Relaxed structures: Au4In4Sn3Sb

One point defect at a time was put into Au4In4Sn3Sb: In vacancy (next to 4 Au, 3 In and 3 Sn); Sb-on-In antisite (next to 4 Au, 3 In and 3 Sn); Au vacancy (next to 5 In and 3 Sn). The perfect cell has 36 atoms. Its lattice was held, and the atoms relaxed.

Au4In4Sn3Sb (P1), relaxed in r2SCAN:
36
Lattice="1.5257 -4.6384 -8.2383 -7.7529 6.9576 0.1118 7.7529 6.9576 -0.1118" pbc="T T T"
Sn 4.41 0.002 -7.886
Sn 4.41 4.64 -7.886
Sn -3.343 2.321 -7.775
Sb 2.14 -2.32 -6.574
Sb 2.14 2.318 -6.574
Sb 2.14 6.957 -6.574
Au 5.014 2.324 -6.256
Au -2.739 0.005 -6.144
Au -2.739 4.644 -6.144
In 0.058 -0.005 -5.661
In 0.058 4.633 -5.661
In 0.058 9.272 -5.661
Sn 5.645 4.644 -4.699
Sn -2.108 2.325 -4.588
Sn -2.108 6.963 -4.588
Au 8.457 4.633 -4.176
Au 0.705 2.313 -4.064
Au 0.705 6.952 -4.064
In 3.56 2.317 -3.62
In 3.56 6.956 -3.62
In -4.193 4.637 -3.508
In 1.481 -0.002 -2.594
In 1.481 4.637 -2.594
In 1.481 9.275 -2.594
Au 4.314 4.64 -2.153
Au -3.439 2.321 -2.041
Au -3.439 6.959 -2.041
Sn -0.641 2.316 -1.558
Sn -0.641 6.955 -1.558
Sn -0.641 11.593 -1.558
In 4.943 6.962 -0.562
In -2.81 4.643 -0.45
In -2.81 9.281 -0.45
Au 0.022 4.637 -0.019
Au 0.022 9.276 -0.019
Au -7.731 6.957 0.093

Au4In4Sn3Sb (P1), relaxed in PBEsol:
36
Lattice="1.4807 -4.6261 -8.1409 -7.7173 6.9391 0.0747 7.7173 6.9391 -0.0747" pbc="T T T"
Sn 4.344 0 -7.758
Sn 4.344 4.626 -7.758
Sn -3.374 2.313 -7.683
Sb 2.115 -2.312 -6.524
Sb 2.115 2.314 -6.524
Sb 2.115 6.94 -6.524
Au 4.952 2.317 -6.154
Au 4.952 6.943 -6.154
Au -2.765 4.63 -6.08
In 0.024 -0.006 -5.598
In 0.024 4.62 -5.598
In 0.024 9.246 -5.598
Sn 5.607 4.633 -4.624
Sn -2.11 2.319 -4.549
Sn -2.11 6.946 -4.549
Au 8.409 4.619 -4.111
Au 0.692 2.306 -4.036
Au 0.692 6.932 -4.036
In 3.523 2.312 -3.554
In 3.523 6.938 -3.554
In -4.195 4.625 -3.479
In 1.462 -0.002 -2.57
In 1.462 4.624 -2.57
In 1.462 9.25 -2.57
Au 4.28 4.63 -2.098
Au -3.437 2.317 -2.023
Au -3.437 6.943 -2.023
Sn -0.648 2.309 -1.538
Sn -0.648 6.935 -1.538
Sn -0.648 11.562 -1.538
In -2.795 4.632 -0.46
In 4.922 6.945 -0.535
In -2.795 9.258 -0.46
Au 0.022 4.626 -0.01
Au 0.022 9.252 -0.01
Au -7.695 6.939 0.064

A neutral In vacancy (next to 4 Au, 3 In and 3 Sn) in Au4In4Sn3Sb (P1), 36-atom cell, relaxed in r2SCAN:
35
Lattice="1.5257 -4.6384 -8.2383 -7.7529 6.9576 0.1118 7.7529 6.9576 -0.1118" pbc="T T T"
Au 1.493 4.65 -8.133
Sn 4.347 4.635 -8.014
Sn 4.442 0.005 -7.899
Sn -3.318 2.307 -7.805
Sb 2.081 -2.334 -6.588
Sb 2.174 2.317 -6.581
Sb 2.151 6.97 -6.548
Au 5.063 2.358 -6.278
Au -2.743 -0.013 -6.229
Au -2.834 4.595 -6.115
In 0.059 0.03 -5.734
In -0.031 4.58 -5.647
In 0.093 9.29 -5.454
Sn 5.584 4.712 -4.75
Sn -2.14 2.27 -4.574
Sn -2.166 6.921 -4.609
Au 8.387 4.721 -4.202
Au 0.722 2.29 -4.074
Au 0.642 6.89 -4.11
In 3.601 2.334 -3.637
In 3.383 7.115 -3.46
In -4.351 4.479 -3.401
In 1.504 -0.011 -2.593
In 1.502 4.631 -2.626
Au 4.352 4.69 -2.194
Au -3.392 6.951 -2.072
Au -3.319 2.314 -1.958
Sn -0.545 7.105 -1.609
Sn -0.562 11.477 -1.587
Sn -0.554 2.303 -1.53
In -2.733 4.679 -0.486
In 5.031 6.918 -0.505
In -2.839 9.297 -0.452
Au 0.077 4.706 -0.089
Au 0.064 13.845 -0.021

A neutral In vacancy (next to 4 Au, 3 In and 3 Sn) in Au4In4Sn3Sb (P1), 36-atom cell, relaxed in PBEsol:
35
Lattice="1.4807 -4.6261 -8.1409 -7.7173 6.9391 0.0747 7.7173 6.9391 -0.0747" pbc="T T T"
Au 1.446 4.634 -8.038
Sn 4.281 4.622 -7.886
Sn 4.372 0.006 -7.767
Sn -3.353 2.303 -7.708
Sb 2.062 -2.32 -6.536
Sb 2.147 2.313 -6.53
Sb 2.113 6.946 -6.5
Au 4.997 2.351 -6.174
Au 4.936 6.927 -6.223
Au -2.849 4.594 -6.055
In 0.015 0.032 -5.666
In -0.058 4.571 -5.578
In 0.066 9.262 -5.417
Sn 5.549 4.693 -4.668
Sn -2.163 6.908 -4.566
Sn -2.138 2.273 -4.539
Au 8.344 4.704 -4.141
Au 0.638 6.877 -4.073
Au 0.714 2.283 -4.044
In 3.564 2.324 -3.564
In -4.34 4.475 -3.388
In 3.374 7.082 -3.431
In 1.483 -0.014 -2.568
In 1.485 4.62 -2.594
Au 4.319 4.675 -2.131
Au -3.325 2.304 -1.956
Au -3.392 6.926 -2.047
Sn -0.554 7.075 -1.585
Sn -0.566 11.451 -1.57
Sn -0.566 2.301 -1.519
In -2.731 4.657 -0.488
In 5.004 6.906 -0.483
In -2.824 9.269 -0.461
Au 0.067 4.684 -0.067
Au -7.66 6.883 0.064

A neutral Sb-on-In antisite (next to 4 Au, 3 In and 3 Sn) in Au4In4Sn3Sb (P1), 36-atom cell, relaxed in r2SCAN:
36
Lattice="1.5257 -4.6384 -8.2383 -7.7529 6.9576 0.1118 7.7529 6.9576 -0.1118" pbc="T T T"
Au 1.485 4.645 -8.221
Sn 4.395 0.006 -7.887
Sn -3.345 2.318 -7.764
Sn 4.418 4.639 -7.84
Sb 2.159 -2.315 -6.576
Sb 2.138 2.32 -6.585
Sb 2.169 6.964 -6.592
Au 5 2.306 -6.243
Au -2.712 4.655 -6.167
Au -2.699 -0.002 -6.12
In 0.05 9.271 -5.716
In 0.078 -0.005 -5.648
In 0.058 4.634 -5.646
Sn 5.648 4.618 -4.696
Sn -2.097 2.332 -4.592
Sn -2.11 6.967 -4.586
Au 8.446 4.637 -4.191
Au 0.706 2.319 -4.067
Au 0.699 6.939 -4.094
In 3.542 2.317 -3.613
In 3.589 6.948 -3.644
In -4.161 4.652 -3.537
In 1.472 -0.014 -2.599
In 1.477 4.649 -2.594
Sb 1.502 9.269 -2.588
Au 4.299 4.647 -2.158
Au -3.395 2.325 -2.032
Au -3.46 6.953 -2.04
Sn -0.629 2.324 -1.561
Sn -0.667 6.923 -1.54
Sn -0.667 11.623 -1.538
In 4.937 6.961 -0.565
In -2.832 9.282 -0.473
In -2.813 4.644 -0.438
Au 0.019 0.02 -0.023
Au 0.004 4.616 0

A neutral Sb-on-In antisite (next to 4 Au, 3 In and 3 Sn) in Au4In4Sn3Sb (P1), 36-atom cell, relaxed in PBEsol:
36
Lattice="1.4807 -4.6261 -8.1409 -7.7173 6.9391 0.0747 7.7173 6.9391 -0.0747" pbc="T T T"
Au 1.484 -0.021 -8.137
Au 1.464 4.63 -8.137
Sn 4.328 0.003 -7.759
Sn -3.374 2.313 -7.671
Sn 4.353 4.625 -7.711
Sb 2.132 -2.308 -6.527
Sb 2.111 2.312 -6.533
Sb 2.138 6.943 -6.54
Au -2.731 -0.002 -6.057
Au 4.939 2.299 -6.143
Au -2.738 4.642 -6.099
In 0.041 -0.006 -5.583
In 0.031 4.624 -5.589
In 0.016 9.247 -5.646
Sn -2.101 2.326 -4.552
Sn 5.614 4.607 -4.62
Sn -2.11 6.947 -4.548
Au 8.407 4.621 -4.12
Au 0.691 6.926 -4.058
Au 0.691 2.313 -4.038
In 3.55 6.926 -3.574
In 3.506 2.311 -3.55
In -4.161 4.645 -3.505
In 1.454 -0.009 -2.573
In 1.456 4.632 -2.569
Sb 1.472 9.245 -2.562
Au 4.266 4.631 -2.103
Au -3.414 2.32 -2.013
Au -3.455 6.939 -2.021
Sn -0.647 2.316 -1.541
Sn -0.673 6.903 -1.524
Sn -0.673 11.595 -1.52
In 4.913 6.942 -0.539
In -2.808 9.257 -0.481
In -2.8 4.632 -0.45
Au 0.02 0.02 -0.014

A neutral Au vacancy (next to 5 In and 3 Sn) in Au4In4Sn3Sb (P1), 36-atom cell, relaxed in r2SCAN:
35
Lattice="1.5257 -4.6384 -8.2383 -7.7529 6.9576 0.1118 7.7529 6.9576 -0.1118" pbc="T T T"
Au -6.179 2.324 -8.113
Sn 4.512 4.615 -8.052
Sn 4.427 0.016 -7.901
Sn -3.307 2.311 -7.739
Sb 2.146 -2.293 -6.6
Sb 2.145 2.337 -6.595
Sb 2.161 6.911 -6.558
Au -2.735 -0.002 -6.163
Au 4.992 2.311 -6.246
Au -2.733 4.649 -6.174
In 0.044 0.034 -5.662
In 0.038 9.261 -5.658
In 0.043 4.608 -5.639
Sn 5.625 4.654 -4.743
Sn -2.123 6.938 -4.583
Sn -2.215 2.337 -4.467
Au 8.461 4.633 -4.198
Au 0.709 6.959 -4.059
Au 0.694 2.312 -4.041
In 3.559 2.319 -3.615
In 3.6 7.13 -3.495
In -4.16 4.482 -3.387
In 1.472 0.001 -2.581
In 1.48 4.634 -2.593
In 1.568 9.284 -2.582
Au 4.326 4.68 -2.188
Au -3.453 6.936 -2.034
Sn -0.804 2.307 -1.601
Sn -0.627 11.6 -1.562
Sn -0.646 6.957 -1.55
In 4.947 7.059 -0.616
In -2.829 4.527 -0.517
In -2.803 9.294 -0.479
Au 0.028 4.615 -0.036
Au 0.033 9.284 -0.011

A neutral Au vacancy (next to 5 In and 3 Sn) in Au4In4Sn3Sb (P1), 36-atom cell, relaxed in PBEsol:
35
Lattice="1.4807 -4.6261 -8.1409 -7.7173 6.9391 0.0747 7.7173 6.9391 -0.0747" pbc="T T T"
Au -6.189 2.314 -8.05
Sn 4.446 4.607 -7.925
Sn 4.358 0.017 -7.768
Sn -3.337 2.306 -7.651
Sb 2.113 -2.293 -6.543
Sb 2.122 2.331 -6.538
Sb 2.134 6.894 -6.509
Au 4.952 6.936 -6.168
Au 4.937 2.313 -6.15
Au -2.768 4.636 -6.097
In 0.008 0.034 -5.604
In 0.008 4.595 -5.585
In 0.009 9.238 -5.595
Sn 5.583 4.643 -4.658
Sn -2.125 6.925 -4.544
Sn -2.212 2.328 -4.428
Au 8.409 4.625 -4.129
Au 0.68 2.306 -4.016
Au 0.7 6.933 -4.035
In 3.523 2.314 -3.55
In -4.161 4.48 -3.369
In 3.564 7.1 -3.437
In 1.454 0.003 -2.557
In 1.457 4.618 -2.565
In 1.55 9.257 -2.565
Au 4.287 4.664 -2.122
Au -3.448 6.922 -2.017
Sn -0.81 2.303 -1.574
Sn -0.648 6.938 -1.536
Sn -0.636 11.567 -1.543
In 4.925 7.034 -0.585
In -2.814 4.522 -0.526
In -2.786 9.266 -0.48
Au 0.025 4.609 -0.021
Au 0.043 9.255 -0.009
